Relaxed structures: ScTaCo2Bi2

Films of ScTaCo2Bi2 with (100) faces were cut to different thicknesses. Each has the bulk's composition, and bare surfaces. Indices refer to the conventional cell of the ordered crystal (Pmn21). On the cubic axes of the simpler crystal in which Sc and Ta aren't told apart, (100) is of the type {110}. The in-plane lattice was held at the bulk's, and all atoms relaxed.

ScTaCo2Bi2 (Pmn21), relaxed in r2SCAN:
{"group": "Pmn2_1", "cell": {"a": 4.31, "b": 8.635, "c": 6.106}, "sites": [["Bi", "2a", 0, 0.1224, 0.5016], ["Bi", "2a", 0, 0.6295, 0.4723], ["Co", "2a", 0, 0.3881, 0.7189], ["Co", "2a", 0, 0.8576, 0.7563], ["Sc", "2a", 0, 0.1239, 0.0018], ["Ta", "2a", 0, 0.6239, 0.9754]]}

The (100) surface of ScTaCo2Bi2 (Pmn21), 4.3 Å film, relaxed in r2SCAN:
12
Lattice="8.6344 0 0 0 6.106 0 0 0 15.1413" pbc="T T F"
Bi 5.461 2.794 6.142
Bi 1.018 3.1 6.154
Sc 1.126 0.043 6.707
Co 3.375 4.449 6.663
Co 7.384 4.611 6.771
Ta 5.372 5.924 6.876
Ta 3.262 2.871 8.265
Co 1.25 1.558 8.37
Sc 7.508 3.096 8.434
Co 5.26 1.396 8.478
Bi 7.617 0.047 8.987
Bi 3.174 5.848 8.999

The (100) surface of ScTaCo2Bi2 (Pmn21), 4.3 Å film, relaxed in PBEsol:
12
Lattice="8.5812 0 0 0 6.0683 0 0 0 15.1413" pbc="T T F"
Bi 5.435 2.778 6.158
Bi 1.009 3.085 6.183
Sc 1.125 0.04 6.682
Co 3.358 4.428 6.654
Co 7.353 4.574 6.773
Ta 5.338 5.887 6.869
Ta 3.243 2.852 8.273
Co 1.228 1.54 8.369
Co 5.223 1.394 8.488
Sc 7.456 3.074 8.459
Bi 7.572 0.051 8.958
Bi 3.147 5.812 8.983

The (100) surface of ScTaCo2Bi2 (Pmn21), 4.3 Å film, relaxed in r2SCAN+rVV10:
12
Lattice="8.6014 0 0 0 6.0835 0 0 0 15.1413" pbc="T T F"
Bi 5.444 2.781 6.148
Bi 1.011 3.088 6.157
Sc 1.124 0.046 6.693
Co 3.362 4.432 6.655
Co 7.36 4.592 6.768
Ta 5.353 5.905 6.875
Ta 3.249 2.863 8.267
Co 1.241 1.551 8.373
Sc 7.477 3.087 8.448
Co 5.239 1.39 8.487
Bi 7.591 0.046 8.984
Bi 3.157 5.823 8.993

The (100) surface of ScTaCo2Bi2 (Pmn21), 6.4 Å film, relaxed in r2SCAN:
18
Lattice="8.6344 0 0 0 6.106 0 0 0 17.2826" pbc="T T F"
Bi 5.404 2.713 6.216
Bi 1.074 3.04 6.227
Sc 1.064 6.092 6.471
Co 7.393 4.6 6.636
Co 3.377 4.435 6.701
Ta 5.395 5.823 6.762
Bi 3.085 0.015 8.641
Bi 7.694 0.163 8.641
Co 5.336 1.257 8.641
Co 1.194 1.671 8.641
Ta 3.357 3.055 8.641
Sc 7.44 3.197 8.641
Ta 5.395 5.823 10.52
Co 3.377 4.435 10.581
Co 7.393 4.6 10.646
Sc 1.064 6.092 10.812
Bi 5.404 2.713 11.066
Bi 1.074 3.04 11.056

The (100) surface of ScTaCo2Bi2 (Pmn21), 6.4 Å film, relaxed in PBEsol:
18
Lattice="8.5812 0 0 0 6.0683 0 0 0 17.2826" pbc="T T F"
Bi 5.37 2.696 6.226
Bi 1.067 3.01 6.257
Sc 1.062 6.042 6.464
Co 7.364 4.568 6.637
Co 3.35 4.417 6.699
Ta 5.358 5.785 6.769
Bi 3.059 0.015 8.641
Bi 7.652 0.163 8.641
Co 5.3 1.266 8.641
Co 1.18 1.674 8.641
Ta 3.34 3.038 8.641
Sc 7.381 3.183 8.641
Ta 5.358 5.785 10.513
Co 3.35 4.417 10.584
Co 7.364 4.568 10.645
Sc 1.062 6.042 10.819
Bi 1.067 3.01 11.025
Bi 5.37 2.696 11.056

The (100) surface of ScTaCo2Bi2 (Pmn21), 6.4 Å film, relaxed in r2SCAN+rVV10:
18
Lattice="8.6014 0 0 0 6.0835 0 0 0 17.2826" pbc="T T F"
Bi 5.384 2.701 6.221
Bi 1.068 3.025 6.232
Sc 1.06 6.068 6.464
Co 7.369 4.58 6.637
Co 3.361 4.42 6.7
Ta 5.373 5.802 6.765
Bi 3.069 0.015 8.641
Bi 7.668 0.161 8.641
Co 5.315 1.258 8.641
Co 1.188 1.672 8.641
Ta 3.349 3.046 8.641
Sc 7.41 3.185 8.641
Ta 5.373 5.802 10.518
Co 3.361 4.42 10.582
Co 7.369 4.58 10.646
Sc 1.06 6.068 10.819
Bi 5.384 2.701 11.062
Bi 1.068 3.025 11.051

The (100) surface of ScTaCo2Bi2 (Pmn21), 8.6 Å film, relaxed in r2SCAN:
24
Lattice="8.6344 0 0 0 6.106 0 0 0 19.4239" pbc="T T F"
Bi 5.384 2.723 6.204
Bi 1.094 3.008 6.18
Sc 1.077 6.065 6.544
Co 7.381 4.603 6.626
Co 3.372 4.425 6.726
Ta 5.388 5.863 6.772
Sc 7.534 3.136 8.47
Co 5.314 1.31 8.619
Co 1.205 1.619 8.567
Ta 3.268 2.97 8.578
Bi 7.646 0.091 8.718
Bi 3.137 6.029 8.743
Bi 5.497 2.975 10.681
Bi 0.989 3.144 10.706
Co 3.32 4.363 10.805
Ta 5.366 6.023 10.846
Co 7.429 4.672 10.857
Sc 1.101 0.083 10.953
Co 5.262 1.372 12.698
Ta 3.247 2.81 12.652
Co 1.254 1.55 12.797
Sc 7.557 3.012 12.88
Bi 3.251 5.776 13.219
Bi 7.54 6.061 13.244
